Computed properties of HfZr6In (Amm2)

HfZr6In was derived from HfZr6In (P4/mmm) by rearranging the In and Hf atoms into a pattern of space group Amm2.

r2SCAN: meta-GGA DFT (our DFT code), gave the structure
HSE06: hybrid DFT (our DFT code), at the r2SCAN geometry
PBEsol: plane-wave DFT (our DFT code), relaxed for itself

Computing times, on virtual CPUs of a shared AMD EPYC server
Method | k-points | One run
r2SCAN (our DFT code) | 5×3×5 | 2.5 min on 2 CPUs
r2SCAN (VASP) | 5×3×5 | not given
PBEsol (our DFT code) | 5×3×5 | 83 s on 2 CPUs
r2SCAN+SOC (our DFT code) | 5×3×5 | 2.3 min on 8 CPUs
HSE06 (our DFT code) | 5×3×5 | 90 s on 16 CPUs
One run is the wall time to compute the 24-atom cell from scratch, at fixed geometry with those k-points, plus any analysis of its bands, orbitals and charges, which differs between methods.

HSE06 tends to make a metal's bands too wide and its moments too large, so a GGA is often nearer to measurement. The density of states is a broadened average over interpolated bands, and can be 20% or more from the value at the Fermi level itself. The k-mesh alone can make changes of about 3% in the density of states, so its trend here is hardly resolved.

data_HfZr6In
_symmetry_space_group_name_H-M 'Amm2'
_symmetry_Int_Tables_number 38
_cell_length_a 8.913
_cell_length_b 6.417
_cell_length_c 19.195
_cell_angle_alpha 90
_cell_angle_beta 90
_cell_angle_gamma 90
loop_
_atom_site_label
_atom_site_fract_x
_atom_site_fract_y
_atom_site_fract_z
Zr1 0 0 0.5
Zr2 0 0 0.1639
Zr3 0 0 0.8334
Zr4 0.5 0 0.4989
Zr5 0.5 0 0.1682
Zr6 0.5 0 0.8364
Zr7 0.2503 0.2467 0.4164
Zr8 0.2462 0.2537 0.084
Zr9 0.2531 0.2506 0.2494
In1 0.5 0 0.0017
In2 0.5 0 0.6658
Hf1 0.5 0 0.3349
In3 0 0 0.9996
Hf2 0 0 0.6709
Hf3 0 0 0.3273

Formation energy (eV/atom): r2SCAN gives −0.113, PBEsol gives −0.113
Volume per atom (Å³): r2SCAN gives 22.87, PBEsol gives 21.92
Density of states within 0.4 eV of E_F (states/eV per atom): r2SCAN gives 1.16, HSE06 gives 0.94, PBEsol gives 1.22

It has no band gap in r2SCAN, and the states at the Fermi level are mainly Zr d. It has none in HSE06 either.

At 0 K, the machine-learned potential PET-OMat-S finds no imaginary vibration in a supercell of 48 atoms. In r2SCAN another ordering, of space group Cmmm, lies 8 meV/atom lower.